Relaxed structures: HfRhNiZn

In HfRhNiZn, every Ni atom was replaced by Cu or Pd. Each began in the structure of HfRhNiZn, and the atoms and the lattice relaxed within its symmetry.

HfRhNiZn (I-4m2), relaxed in LDA (VASP):
{"group": "I-4m2", "cell": {"a": 3.994, "c": 6.925}, "sites": [["Hf", "2a", 0, 0, 0], ["Ni", "2d", 0, 0.5, 0.75], ["Rh", "2c", 0, 0.5, 0.25], ["Zn", "2b", 0, 0, 0.5]]}

HfRhNiZn (I-4m2), relaxed in mBEEF (VASP):
{"group": "I-4m2", "cell": {"a": 4.044, "c": 6.955}, "sites": [["Hf", "2a", 0, 0, 0], ["Ni", "2d", 0, 0.5, 0.75], ["Rh", "2c", 0, 0.5, 0.25], ["Zn", "2b", 0, 0, 0.5]]}

HfRhNiZn (I-4m2), relaxed in SCAN (VASP):
{"group": "I-4m2", "cell": {"a": 4.035, "c": 6.935}, "sites": [["Hf", "2a", 0, 0, 0], ["Ni", "2d", 0, 0.5, 0.75], ["Rh", "2c", 0, 0.5, 0.25], ["Zn", "2b", 0, 0, 0.5]]}

HfRhCuZn (I-4m2), relaxed in LDA (VASP):
{"group": "I-4m2", "cell": {"a": 3.902, "c": 7.451}, "sites": [["Cu", "2d", 0, 0.5, 0.75], ["Hf", "2a", 0, 0, 0], ["Rh", "2c", 0, 0.5, 0.25], ["Zn", "2b", 0, 0, 0.5]]}

HfRhCuZn (I-4m2), relaxed in mBEEF (VASP):
{"group": "I-4m2", "cell": {"a": 3.969, "c": 7.436}, "sites": [["Cu", "2d", 0, 0.5, 0.75], ["Hf", "2a", 0, 0, 0], ["Rh", "2c", 0, 0.5, 0.25], ["Zn", "2b", 0, 0, 0.5]]}

HfRhCuZn (I-4m2), relaxed in SCAN (VASP):
{"group": "I-4m2", "cell": {"a": 3.943, "c": 7.469}, "sites": [["Cu", "2d", 0, 0.5, 0.75], ["Hf", "2a", 0, 0, 0], ["Rh", "2c", 0, 0.5, 0.25], ["Zn", "2b", 0, 0, 0.5]]}

HfRhCuZn (I-4m2), relaxed in HSE06 (our DFT code):
{"group": "I-4m2", "cell": {"a": 3.998, "c": 7.523}, "sites": [["Cu", "2d", 0, 0.5, 0.75], ["Hf", "2a", 0, 0, 0], ["Rh", "2c", 0, 0.5, 0.25], ["Zn", "2b", 0, 0, 0.5]]}

HfRhPdZn (I-4m2), relaxed in LDA (VASP):
{"group": "I-4m2", "cell": {"a": 4.079, "c": 7.118}, "sites": [["Hf", "2a", 0, 0, 0], ["Pd", "2d", 0, 0.5, 0.75], ["Rh", "2c", 0, 0.5, 0.25], ["Zn", "2b", 0, 0, 0.5]]}

HfRhPdZn (I-4m2), relaxed in mBEEF (VASP):
{"group": "I-4m2", "cell": {"a": 4.128, "c": 7.119}, "sites": [["Hf", "2a", 0, 0, 0], ["Pd", "2d", 0, 0.5, 0.75], ["Rh", "2c", 0, 0.5, 0.25], ["Zn", "2b", 0, 0, 0.5]]}

HfRhPdZn (I-4m2), relaxed in SCAN (VASP):
{"group": "I-4m2", "cell": {"a": 4.123, "c": 7.122}, "sites": [["Hf", "2a", 0, 0, 0], ["Pd", "2d", 0, 0.5, 0.75], ["Rh", "2c", 0, 0.5, 0.25], ["Zn", "2b", 0, 0, 0.5]]}

HfRhPdZn (I-4m2), relaxed in HSE06 (our DFT code):
{"group": "I-4m2", "cell": {"a": 4.167, "c": 7.161}, "sites": [["Hf", "2a", 0, 0, 0], ["Pd", "2d", 0, 0.5, 0.75], ["Rh", "2c", 0, 0.5, 0.25], ["Zn", "2b", 0, 0, 0.5]]}

HfRhPdZn (I-4m2), held on the lattice of HfRhNiZn, relaxed in r2SCAN (our DFT code):
{"group": "I-4m2", "cell": {"a": 4.065, "c": 6.977}, "sites": [["Hf", "2a", 0, 0, 0], ["Pd", "2d", 0, 0.5, 0.75], ["Rh", "2c", 0, 0.5, 0.25], ["Zn", "2b", 0, 0, 0.5]]}

HfRhPdZn (I-4m2), held on the lattice of HfRhNiZn, relaxed in PBEsol (our DFT code):
{"group": "I-4m2", "cell": {"a": 4.032, "c": 6.989}, "sites": [["Hf", "2a", 0, 0, 0], ["Pd", "2d", 0, 0.5, 0.75], ["Rh", "2c", 0, 0.5, 0.25], ["Zn", "2b", 0, 0, 0.5]]}

HfRhPdZn (I-4m2), held on the lattice of HfRhNiZn, relaxed in LDA (VASP):
{"group": "I-4m2", "cell": {"a": 3.994, "c": 6.926}, "sites": [["Hf", "2a", 0, 0, 0], ["Pd", "2d", 0, 0.5, 0.75], ["Rh", "2c", 0, 0.5, 0.25], ["Zn", "2b", 0, 0, 0.5]]}

HfRhPdZn (I-4m2), held on the lattice of HfRhNiZn, relaxed in mBEEF (VASP):
{"group": "I-4m2", "cell": {"a": 4.044, "c": 6.953}, "sites": [["Hf", "2a", 0, 0, 0], ["Pd", "2d", 0, 0.5, 0.75], ["Rh", "2c", 0, 0.5, 0.25], ["Zn", "2b", 0, 0, 0.5]]}

HfRhPdZn (I-4m2), held on the lattice of HfRhNiZn, relaxed in SCAN (VASP):
{"group": "I-4m2", "cell": {"a": 4.035, "c": 6.936}, "sites": [["Hf", "2a", 0, 0, 0], ["Pd", "2d", 0, 0.5, 0.75], ["Rh", "2c", 0, 0.5, 0.25], ["Zn", "2b", 0, 0, 0.5]]}

HfRhPdZn (I-4m2), held on the lattice of HfRhNiZn, relaxed in HSE06 (our DFT code):
{"group": "I-4m2", "cell": {"a": 4.084, "c": 6.964}, "sites": [["Hf", "2a", 0, 0, 0], ["Pd", "2d", 0, 0.5, 0.75], ["Rh", "2c", 0, 0.5, 0.25], ["Zn", "2b", 0, 0, 0.5]]}
